Relaxed structures: W2RuAl5

In W2RuAl5, every W atom was replaced by Ti or Ta. Each began in the structure of W2RuAl5, and the atoms and the lattice relaxed within its symmetry.

Ti2RuAl5 (P4/mmm), relaxed in PBEsol:
{"group": "P4/mmm", "cell": {"a": 3.835, "c": 8.219}, "sites": [["Al", "1c", 0.5, 0.5, 0], ["Al", "4i", 0, 0.5, 0.2589], ["Ru", "1b", 0, 0, 0.5], ["Ti", "1a", 0, 0, 0], ["Ti", "1d", 0.5, 0.5, 0.5]]}

Ta2RuAl5 (P4/mmm), unstable to distortion according to a learned potential, relaxed in PBEsol:
{"group": "P4/mmm", "cell": {"a": 3.829, "c": 8.411}, "sites": [["Al", "1c", 0.5, 0.5, 0], ["Al", "4i", 0, 0.5, 0.2558], ["Ru", "1b", 0, 0, 0.5], ["Ta", "1a", 0, 0, 0], ["Ta", "1d", 0.5, 0.5, 0.5]]}

Ti2RuAl5 (P4/mmm), held on the lattice of W2RuAl5, relaxed in r2SCAN:
{"group": "P4/mmm", "cell": {"a": 3.797, "c": 8.2}, "sites": [["Al", "1c", 0.5, 0.5, 0], ["Al", "4i", 0, 0.5, 0.2566], ["Ru", "1b", 0, 0, 0.5], ["Ti", "1a", 0, 0, 0], ["Ti", "1d", 0.5, 0.5, 0.5]]}

Ti2RuAl5 (P4/mmm), held on the lattice of W2RuAl5, relaxed in PBEsol:
{"group": "P4/mmm", "cell": {"a": 3.793, "c": 8.175}, "sites": [["Al", "1c", 0.5, 0.5, 0], ["Al", "4i", 0, 0.5, 0.2576], ["Ru", "1b", 0, 0, 0.5], ["Ti", "1a", 0, 0, 0], ["Ti", "1d", 0.5, 0.5, 0.5]]}
